Relaxed structures: Mg14ZnGa

In Mg14ZnGa, one Mg atom in 28 (site 7 of 7) was replaced by Cu, Ag or Au. All runs used one cell of 32 atoms, in which the atoms and the lattice relaxed.

Cu substituting for Mg (site 7 of 7) in Mg14ZnGa (Amm2), 1 in 28, relaxed in PBE (VASP):
32
Lattice="0 -6.3313 0 9.9933 0 -0.0716 -0.0761 0 10.7925" pbc="T T T"
Mg 7.269 -4.741 0.842
Mg 7.269 -1.591 0.842
Mg 2.631 -4.787 0.861
Mg 2.631 -1.545 0.861
Mg 9.973 -3.166 1.687
Mg 9.945 0 1.731
Zn 4.937 -3.166 1.784
Ga 4.961 0 1.807
Mg 7.437 -3.166 3.52
Mg 7.435 0 3.531
Mg 2.508 -3.166 3.604
Mg 2.495 0 3.625
Mg 4.969 -4.746 4.435
Mg 4.969 -1.586 4.435
Mg -0.006 -4.753 4.532
Mg -0.006 -1.578 4.532
Mg 7.389 -4.758 6.269
Mg 7.389 -1.574 6.269
Mg 2.658 -4.797 6.489
Mg 2.658 -1.535 6.489
Ga 5.023 -3.166 7.101
Zn 5.064 0 7.066
Mg -0.049 -3.166 7.175
Mg 0.072 0 7.253
Mg 7.381 -3.166 8.949
Mg 7.392 0 8.928
Mg 2.375 -3.166 9.01
Cu 2.385 0 9.056
Mg 4.791 -4.814 9.602
Mg 4.791 -1.518 9.602
Mg -0.022 -4.79 9.895
Mg -0.022 -1.541 9.895

Ag substituting for Mg (site 7 of 7) in Mg14ZnGa (Amm2), 1 in 28, relaxed in PBE (VASP):
32
Lattice="0 -6.33 0 10.0219 0 -0.0443 -0.047 0 10.8426" pbc="T T T"
Mg 2.644 -4.768 0.895
Mg 7.321 -4.741 0.877
Mg 2.644 -1.561 0.895
Mg 7.321 -1.589 0.877
Mg 10.009 -3.165 1.735
Zn 4.973 -3.165 1.801
Ga 4.994 0 1.831
Mg 9.983 0 1.769
Mg 2.525 -3.165 3.615
Mg 7.458 -3.165 3.558
Mg 2.508 0 3.632
Mg 7.464 0 3.571
Mg -0.009 -4.75 4.549
Mg 4.992 -4.747 4.459
Mg -0.009 -1.58 4.549
Mg 4.992 -1.583 4.459
Mg 7.398 -4.755 6.317
Mg 7.398 -1.575 6.317
Mg 2.656 -4.777 6.456
Mg 2.656 -1.553 6.456
Zn 5.063 0 7.142
Ga 5.033 -3.165 7.172
Mg 9.982 -3.165 7.165
Mg 0.038 0 7.262
Mg 2.442 -3.165 9.031
Mg 7.442 -3.165 9.005
Mg 7.445 0 8.991
Ag 2.454 0 9.073
Mg 4.891 -4.785 9.73
Mg 4.891 -1.545 9.73
Mg -0.009 -4.771 9.95
Mg -0.009 -1.559 9.95

Au substituting for Mg (site 7 of 7) in Mg14ZnGa (Amm2), 1 in 28, relaxed in PBE (VASP):
32
Lattice="0 -6.3243 0 10.0248 0 -0.0918 -0.0976 0 10.806" pbc="T T T"
Mg 7.283 -4.737 0.824
Mg 7.283 -1.588 0.824
Mg 2.637 -4.78 0.873
Mg 2.637 -1.544 0.873
Mg 10.001 -3.162 1.676
Mg 9.965 0 1.727
Zn 4.945 -3.162 1.776
Ga 4.979 0 1.822
Mg 7.455 -3.162 3.501
Mg 7.452 0 3.522
Mg 2.507 -3.162 3.612
Mg 2.493 0 3.637
Mg 4.98 -4.738 4.425
Mg 4.98 -1.587 4.425
Mg -0.012 -4.748 4.541
Mg -0.012 -1.576 4.541
Mg 7.419 -4.747 6.25
Mg 7.419 -1.577 6.25
Mg 2.667 -4.786 6.497
Mg 2.667 -1.538 6.497
Zn 5.119 0 7.005
Ga 5.043 -3.162 7.087
Mg 9.957 -3.162 7.089
Mg 0.05 0 7.26
Mg 7.383 -3.162 8.936
Mg 7.392 0 8.917
Mg 2.341 -3.162 9.02
Au 2.342 0 9.095
Mg 4.786 -4.802 9.587
Mg 4.786 -1.522 9.587
Mg -0.067 -4.778 9.921
Mg -0.067 -1.546 9.921
